Relaxed structures: CaLaAgTe3

Films of CaLaAgTe3 with (010) faces were cut to different thicknesses. Each has the bulk's composition, and bare surfaces. Indices refer to the conventional cell of the ordered crystal (P21/m). The in-plane lattice was held at the bulk's, and all atoms relaxed.

CaLaAgTe3 (P21/m), relaxed in PBEsol (our DFT code):
{"group": "P2_1/m", "cell": {"a": 8.848, "b": 4.327, "c": 9.686, "beta": 102.49}, "sites": [["Ag", "2e", 0.0803, 0.75, 0.0828], ["Ca", "2e", 0.3325, 0.25, 0.336], ["La", "2e", 0.1827, 0.75, 0.7438], ["Te", "2e", 0.0868, 0.75, 0.3732], ["Te", "2e", 0.2524, 0.25, 0.0041], ["Te", "2e", 0.4165, 0.25, 0.6645]]}

The (010) surface of CaLaAgTe3 (P21/m), 4.3 Å film, relaxed in PBEsol (our DFT code):
12
Lattice="9.6858 -0.0003 0 -1.913 8.6386 0 0 0 15.1636" pbc="T T F"
Te 4.383 3.308 5.737
Te 4.223 8.01 5.741
Ag 6.713 8.549 6.712
Te -1.239 6.378 7.055
Ca 5.489 5.656 7.234
La 1.775 6.931 7.457
La 5.998 1.707 7.706
Ca 2.283 2.983 7.93
Te 9.011 2.26 8.108
Ag 1.06 0.09 8.452
Te 3.55 0.628 9.423
Te 3.39 5.33 9.427

The (010) surface of CaLaAgTe3 (P21/m), 4.3 Å film, relaxed in r2SCAN (VASP):
12
Lattice="9.8632 -0.0166 0 -1.9625 8.8354 0 0 0 15.1636" pbc="T T F"
Te 4.529 3.372 5.736
Te 4.284 8.127 5.751
Ag 6.843 8.7 6.683
Te -1.288 6.531 7.132
Ca 5.569 5.769 7.27
La 1.759 7.12 7.492
La 6.141 1.699 7.671
Ca 2.331 3.05 7.894
Te 9.189 2.288 8.031
Ag 1.057 0.119 8.481
Te 3.617 0.691 9.413
Te 3.371 5.447 9.427

The (010) surface of CaLaAgTe3 (P21/m), 6.5 Å film, relaxed in PBEsol (our DFT code):
18
Lattice="9.6858 -0.0003 0 -1.913 8.6386 0 0 0 17.3272" pbc="T T F"
Te 0.668 1.071 5.78
Te 3.985 7.83 6.375
Ca 2.816 3.142 6.524
Te 5.707 3.66 6.472
La 0.904 7.513 6.683
Ag 6.617 8.03 7.022
Ag 0.604 0.902 8.664
Te 3.42 1.12 8.664
La 6.465 1.602 8.664
Te 1.794 5.083 8.664
Ca 4.925 5.732 8.664
Te 8.217 6.445 8.664
Ag 6.617 8.03 10.305
La 0.904 7.513 10.645
Ca 2.816 3.142 10.803
Te 5.707 3.66 10.855
Te 3.985 7.83 10.952
Te 0.668 1.071 11.547

The (010) surface of CaLaAgTe3 (P21/m), 6.5 Å film, relaxed in r2SCAN (VASP):
18
Lattice="9.8632 -0.0166 0 -1.9625 8.8354 0 0 0 17.3272" pbc="T T F"
Te 0.784 1.031 5.642
Te 4.058 8.011 6.355
Ca 2.847 3.183 6.5
Te 5.767 3.737 6.451
La 0.938 7.672 6.654
Ag 6.736 8.265 6.893
Ag 0.571 0.859 8.664
Te 3.426 1.117 8.664
La 6.486 1.647 8.664
Te 1.819 5.174 8.664
Ca 5.02 5.866 8.664
Te 8.321 6.674 8.664
Ag 6.736 8.265 10.435
La 0.938 7.672 10.673
Ca 2.847 3.183 10.827
Te 5.767 3.737 10.877
Te 4.058 8.011 10.972
Te 0.784 1.031 11.685

The (010) surface of CaLaAgTe3 (P21/m), 8.7 Å film, relaxed in PBEsol (our DFT code):
24
Lattice="9.6858 -0.0003 0 -1.913 8.6386 0 0 0 19.4908" pbc="T T F"
Te 5.042 3.454 6.037
Te 3.933 7.67 6.103
Te 9.238 1.966 6.295
Ag 6.646 7.97 6.691
Ca 2.327 2.873 7.055
La 1.01 7.238 7.094
La 6.485 1.563 7.913
Ca 4.981 5.615 8.176
Te 8.004 6.419 8.462
Ag 0.454 0.763 8.659
Te 1.979 5.112 9.048
Te 3.299 0.79 9.097
Te 5.794 3.526 10.442
Te 4.473 7.848 10.394
Ag 7.319 7.875 10.832
Te -0.232 2.22 11.029
Ca 2.792 3.024 11.315
La 1.288 7.076 11.578
La 6.762 1.4 12.397
Ca 5.446 5.766 12.436
Ag 1.127 0.668 12.799
Te -1.465 6.672 13.195
Te 3.84 0.968 13.388
Te 2.731 5.184 13.454

The (010) surface of CaLaAgTe3 (P21/m), 10.8 Å film, relaxed in PBEsol (our DFT code):
30
Lattice="9.6858 -0.0003 0 -1.913 8.6386 0 0 0 21.6544" pbc="T T F"
Te 0.801 1.035 5.69
Te 4.042 7.953 6.383
Te 5.824 3.663 6.492
Ca 2.981 2.906 6.669
La 0.93 7.492 6.746
Ag 6.709 8.021 6.794
Te 1.926 5.051 8.531
Ca 5.011 5.783 8.544
Ag 0.582 0.822 8.633
La 6.601 1.585 8.624
Te 8.154 6.505 8.665
Te 3.42 0.875 8.939
Te 9.117 2.211 10.827
Ca 2.451 3.091 10.827
Te 5.504 3.677 10.827
La 0.795 7.017 10.827
Te 4.256 7.824 10.827
Ag 7.056 8 10.827
Te 3.42 0.875 12.716
Ag 0.582 0.822 13.022
La 6.601 1.585 13.03
Te 8.154 6.505 12.989
Te 1.926 5.051 13.123
Ca 5.011 5.783 13.11
La 0.93 7.492 14.908
Ag 6.709 8.021 14.861
Ca 2.981 2.906 14.985
Te 5.824 3.663 15.163
Te 4.042 7.953 15.271
Te 0.801 1.035 15.964

The (010) surface of CaLaAgTe3 (P21/m), 10.8 Å film, relaxed in r2SCAN (VASP):
30
Lattice="9.8632 -0.0166 0 -1.9625 8.8354 0 0 0 21.6544" pbc="T T F"
Te 0.926 0.987 5.52
Te 4.144 8.118 6.338
Te 5.886 3.698 6.441
Ca 2.999 2.964 6.606
La 0.981 7.657 6.691
Ag 6.847 8.266 6.664
Te 1.976 5.158 8.491
Ca 5.125 5.899 8.492
Ag 0.533 0.848 8.584
La 6.626 1.606 8.608
Te 8.305 6.696 8.62
Te 3.421 0.892 8.904
Te 9.26 2.242 10.827
Ca 2.466 3.156 10.827
Te 5.552 3.755 10.827
La 0.819 7.146 10.827
Te 4.347 7.962 10.827
Ag 7.187 8.19 10.827
Te 3.421 0.892 12.75
La 6.626 1.606 13.047
Te 8.305 6.696 13.034
Ag 0.533 0.848 13.071
Te 1.976 5.158 13.163
Ca 5.125 5.899 13.162
Ca 2.999 2.964 15.049
La 0.981 7.657 14.963
Ag 6.847 8.266 14.99
Te 5.886 3.698 15.214
Te 4.144 8.118 15.316
Te 0.926 0.987 16.135
